Relaxed structures: CuAlS2

One point defect at a time was put into CuAlS2: Al-on-Cu antisite; Cu interstitial; O interstitial. The perfect cell has 32 atoms. Its lattice was held, and the atoms relaxed.

A neutral Al-on-Cu antisite in CuAlS2 (I-42d), 32-atom cell, spin-polarized, relaxed in PBEsol (VASP):
{"group": "I-4", "cell": {"a": 7.437, "c": 20.922}, "sites": [["Al", "2a", 0, 0, 0], ["Al", "4e", 0, 0, 0.2519], ["Al", "4f", 0, 0.5, 0.5041], ["Al", "8g", 0.2475, 0.7477, 0.8739], ["Cu", "2b", 0, 0, 0.5], ["Cu", "2c", 0, 0.5, 0.25], ["Cu", "2d", 0, 0.5, 0.75], ["Cu", "8g", 0.246, 0.2521, 0.8748], ["S", "8g", 0.0002, 0.7522, 0.8116], ["S", "8g", 0.0002, 0.2516, 0.3135], ["S", "8g", 0.0005, 0.7444, 0.0623], ["S", "8g", 0.0017, 0.2477, 0.5631]]}

A neutral Cu interstitial in CuAlS2 (I-42d), 32-atom cell, relaxed in PBEsol (VASP):
33
Lattice="-5.2584 -5.2584 0 -5.2584 5.2584 0 0 -5.2584 -10.4612" pbc="T T T"
Cu -5.258 -5.258 -10.432
Al -2.629 -2.629 -10.436
S -3.841 -6.615 -9.197
S -6.676 -3.902 -9.197
S -1.306 -3.94 -9.157
S -3.952 -1.318 -9.157
Cu -5.258 -5.258 -7.864
Cu -5.288 -7.839 -7.841
Al -7.919 -5.275 -7.826
Al -2.598 -5.242 -7.826
Cu -5.229 -2.678 -7.841
S -9.227 -3.941 -6.553
S -6.548 -1.317 -6.553
S -6.727 -6.676 -6.443
S -3.79 -3.841 -6.443
Al -5.258 -5.258 -5.325
Cu -7.888 -2.629 -5.271
Al -5.258 0 -5.242
Cu -2.629 -2.629 -4.945
S -6.563 -3.946 -3.988
S -9.212 -1.312 -3.988
S -4.001 -1.262 -3.844
S -6.516 1.262 -3.844
Al -5.318 -2.641 -2.633
Cu -7.908 -0.059 -2.622
Cu -2.609 0.059 -2.622
Al -5.199 2.641 -2.633
S -3.987 -3.968 -1.38
S -1.271 -1.29 -1.38
S -6.581 -1.332 -1.282
S -3.935 1.332 -1.282
Al -2.629 -2.629 -0.192
Cu 0 0 -0.001

A neutral O interstitial in CuAlS2 (I-42d), 32-atom cell, relaxed in PBEsol (VASP):
33
Lattice="-5.2584 -5.2584 0 -5.2584 5.2584 0 0 -5.2584 -10.4612" pbc="T T T"
Cu -5.175 -0.091 -10.458
Al -7.854 -7.908 -10.446
S -3.965 -6.592 -9.171
S -1.347 -4.077 -9.215
S -6.553 -3.825 -9.238
S -3.817 -1.298 -9.08
Cu -5.227 -8.031 -7.99
Al -7.912 -5.005 -7.901
Al -2.647 -5.312 -7.831
Cu -5.202 -2.603 -7.842
O -6.722 -5.408 -6.644
S -3.969 -4.024 -6.543
S -9.273 -3.932 -6.481
S -6.583 -1.354 -6.532
S -6.397 -7.126 -6.368
Al -5.391 -5.31 -5.326
Cu -7.95 -2.591 -5.176
Al -5.264 -0.075 -5.217
Cu -2.664 -2.829 -5.119
S -6.589 -3.943 -3.939
S -3.927 -1.375 -3.922
S -9.248 -1.247 -3.91
S -6.524 1.19 -3.826
Al -5.266 -2.679 -2.626
Cu -2.648 0.009 -2.627
Al -5.23 2.631 -2.638
Cu -7.907 -0.072 -2.537
S -1.29 -1.304 -1.354
S -3.94 -3.942 -1.298
S -6.536 -1.362 -1.282
S -3.934 1.34 -1.301
Al -2.635 -2.571 -0.071
Cu -5.257 0.022 -0.008
